Crystal record: Ni2PdSi4 (Cm)

Ni2PdSi4 was built from Pd3Sn4 (C2/m) by replacing Sn by Si, then replacing 66.7% of the Pd by Ni in an ordered pattern.

Structure relaxed by r2SCAN in the program VASP. Relaxed separately: PBEsol (VASP) and the machine-learned potential MACE-MPA-0.

Computing times, on virtual CPUs of a shared Intel Xeon server
Method | k-points | One run
r2SCAN (VASP) | 11×11×8 | 3.3 min on 12 CPUs
PBEsol (VASP) | 11×11×8 | 2.8 min on 2 CPUs
HSE06 (VASP) | 10×10×8 | 85 min on 16 CPUs
MACE-MPA-0 | n/a | under 1 s on 1 CPU
One run is the wall time to compute the 7-atom cell from scratch, at fixed geometry with those k-points, plus any analysis of its bands, orbitals and charges, which differs between methods. HSE06 (VASP) takes its exact exchange from every second k-point along each axis.

The properties listed below are for a state with no moment on Ni. Optical values are for the mean permittivity over polarisations, from direct transitions, broadened by 0.1 eV or more, and lack excitons, local fields and phonons. They have a k-mesh of their own (18×18×12), which can leave them a few per cent off. Free electrons have Gaussian fillings of 0.2 eV here, and an assumed damping of 0.1 eV. In tests on known metals, the reflectance of orange or red light was typically 5 points off, but up to 30 in coloured ones such as copper and gold. In tests on known crystals, the index and extinction at 193 nm were typically 0.1 off, and at times 0.6.

The crystal is monoclinic (Cm). Its primitive cell in fractional coordinates:
a, b, c = 5.882, 5.882, 4.877 Å; α, β, γ = 97.96°, 97.96°, 35.08°
Ni 0.0012 0.0012 0.9911
Ni 0.8054 0.8054 0.6844
Pd 0.2006 0.2006 0.3408
Si 0.1865 0.1865 0.8347
Si 0.8234 0.8234 0.1648
Si 0.446 0.446 0.6943
Si 0.537 0.537 0.2899

Property | Method and value
Formation energy (eV/atom) | r2SCAN gives −0.295, PBEsol gives −0.425, MACE-MPA-0 gives −0.325
Volume per atom (Å³) | r2SCAN gives 13.71, PBEsol gives 13.53, MACE-MPA-0 gives 13.99
Reflectance at 589 nm (%) | r2SCAN gives 49.1, PBEsol gives 52.0
Refractive index at 589 nm | r2SCAN gives 3.54, PBEsol gives 3.62
Extinction coefficient at 193 nm | r2SCAN gives 2.37, PBEsol gives 2.44
Bulk modulus (GPa) | MACE-MPA-0 gives 138

It has no band gap in r2SCAN, and the states at the Fermi level are mainly Ni d and Si p. It has none in HSE06 either.

At 0 K, MACE-MPA-0 finds a vibration that is very soft or unstable. Its r2SCAN energy of mixing from Pd3Si4 and Ni3Si4 in the C2/m structure is +41 meV/atom.